Relaxed structures: YPd4Ag

In YPd4Ag, every Pd atom was replaced by Cu or Zn. Each began in the structure of YPd4Ag, and the atoms and the lattice relaxed within its symmetry.

YPd4Ag (F-43m), relaxed in vdW-DF3-opt1 (Quantum ESPRESSO):
{"group": "F-43m", "cell": {"a": 7.452}, "sites": [["Ag", "4c", 0.25, 0.25, 0.25], ["Pd", "16e", 0.1247, 0.1247, 0.6247], ["Y", "4a", 0, 0, 0]]}

YPd4Ag (F-43m), relaxed in WC (Quantum ESPRESSO):
{"group": "F-43m", "cell": {"a": 7.44}, "sites": [["Ag", "4c", 0.25, 0.25, 0.25], ["Pd", "16e", 0.1246, 0.1246, 0.6246], ["Y", "4a", 0, 0, 0]]}

YPd4Ag (F-43m), relaxed in MS2 (VASP):
{"group": "F-43m", "cell": {"a": 7.439}, "sites": [["Ag", "4c", 0.25, 0.25, 0.25], ["Pd", "16e", 0.1245, 0.1245, 0.6245], ["Y", "4a", 0, 0, 0]]}

YPd4Ag (F-43m), relaxed in LDA (SIESTA):
{"group": "F-43m", "cell": {"a": 7.346}, "sites": [["Ag", "4c", 0.25, 0.25, 0.25], ["Pd", "16e", 0.1246, 0.1246, 0.6246], ["Y", "4a", 0, 0, 0]]}

YCu4Ag (F-43m), relaxed in vdW-DF3-opt1 (Quantum ESPRESSO):
{"group": "F-43m", "cell": {"a": 7.038}, "sites": [["Ag", "4c", 0.25, 0.25, 0.25], ["Cu", "16e", 0.124, 0.124, 0.624], ["Y", "4a", 0, 0, 0]]}

YCu4Ag (F-43m), relaxed in WC (Quantum ESPRESSO):
{"group": "F-43m", "cell": {"a": 7.038}, "sites": [["Ag", "4c", 0.25, 0.25, 0.25], ["Cu", "16e", 0.124, 0.124, 0.624], ["Y", "4a", 0, 0, 0]]}

YCu4Ag (F-43m), relaxed in MS2 (VASP):
{"group": "F-43m", "cell": {"a": 7.039}, "sites": [["Ag", "4c", 0.25, 0.25, 0.25], ["Cu", "16e", 0.1238, 0.1238, 0.6238], ["Y", "4a", 0, 0, 0]]}

YCu4Ag (F-43m), relaxed in LDA (SIESTA):
{"group": "F-43m", "cell": {"a": 6.916}, "sites": [["Ag", "4c", 0.25, 0.25, 0.25], ["Cu", "16e", 0.124, 0.124, 0.624], ["Y", "4a", 0, 0, 0]]}

YZn4Ag (F-43m), unstable to distortion according to a learned potential, relaxed in PBEsol (our DFT code):
{"group": "F-43m", "cell": {"a": 7.365}, "sites": [["Ag", "4c", 0.25, 0.25, 0.25], ["Y", "4a", 0, 0, 0], ["Zn", "16e", 0.1251, 0.1251, 0.6251]]}

YZn4Ag (F-43m), unstable to distortion according to a learned potential, relaxed in vdW-DF3-opt1 (Quantum ESPRESSO):
{"group": "F-43m", "cell": {"a": 7.368}, "sites": [["Ag", "4c", 0.25, 0.25, 0.25], ["Y", "4a", 0, 0, 0], ["Zn", "16e", 0.1252, 0.1252, 0.6252]]}

YZn4Ag (F-43m), unstable to distortion according to a learned potential, relaxed in WC (Quantum ESPRESSO):
{"group": "F-43m", "cell": {"a": 7.369}, "sites": [["Ag", "4c", 0.25, 0.25, 0.25], ["Y", "4a", 0, 0, 0], ["Zn", "16e", 0.1252, 0.1252, 0.6252]]}

YZn4Ag (F-43m), unstable to distortion according to a learned potential, relaxed in MS2 (VASP):
{"group": "F-43m", "cell": {"a": 7.385}, "sites": [["Ag", "4c", 0.25, 0.25, 0.25], ["Y", "4a", 0, 0, 0], ["Zn", "16e", 0.1253, 0.1253, 0.6253]]}

YZn4Ag (F-43m), unstable to distortion according to a learned potential, relaxed in LDA (SIESTA):
{"group": "F-43m", "cell": {"a": 7.179}, "sites": [["Ag", "4c", 0.25, 0.25, 0.25], ["Y", "4a", 0, 0, 0], ["Zn", "16e", 0.125, 0.125, 0.625]]}

YZn4Ag (F-43m), held on the lattice of YPd4Ag, relaxed in r2SCAN (our DFT code):
{"group": "F-43m", "cell": {"a": 7.485}, "sites": [["Ag", "4c", 0.25, 0.25, 0.25], ["Y", "4a", 0, 0, 0], ["Zn", "16e", 0.1253, 0.1253, 0.6253]]}

YZn4Ag (F-43m), held on the lattice of YPd4Ag, relaxed in PBEsol (our DFT code):
{"group": "F-43m", "cell": {"a": 7.419}, "sites": [["Ag", "4c", 0.25, 0.25, 0.25], ["Y", "4a", 0, 0, 0], ["Zn", "16e", 0.1252, 0.1252, 0.6252]]}

YZn4Ag (F-43m), held on the lattice of YPd4Ag, relaxed in vdW-DF3-opt1 (Quantum ESPRESSO):
{"group": "F-43m", "cell": {"a": 7.451}, "sites": [["Ag", "4c", 0.25, 0.25, 0.25], ["Y", "4a", 0, 0, 0], ["Zn", "16e", 0.1253, 0.1253, 0.6253]]}

YZn4Ag (F-43m), held on the lattice of YPd4Ag, relaxed in WC (Quantum ESPRESSO):
{"group": "F-43m", "cell": {"a": 7.44}, "sites": [["Ag", "4c", 0.25, 0.25, 0.25], ["Y", "4a", 0, 0, 0], ["Zn", "16e", 0.1252, 0.1252, 0.6252]]}

YZn4Ag (F-43m), held on the lattice of YPd4Ag, relaxed in MS2 (VASP):
{"group": "F-43m", "cell": {"a": 7.439}, "sites": [["Ag", "4c", 0.25, 0.25, 0.25], ["Y", "4a", 0, 0, 0], ["Zn", "16e", 0.1253, 0.1253, 0.6253]]}

YZn4Ag (F-43m), held on the lattice of YPd4Ag, relaxed in LDA (SIESTA):
{"group": "F-43m", "cell": {"a": 7.345}, "sites": [["Ag", "4c", 0.25, 0.25, 0.25], ["Y", "4a", 0, 0, 0], ["Zn", "16e", 0.1251, 0.1251, 0.6251]]}
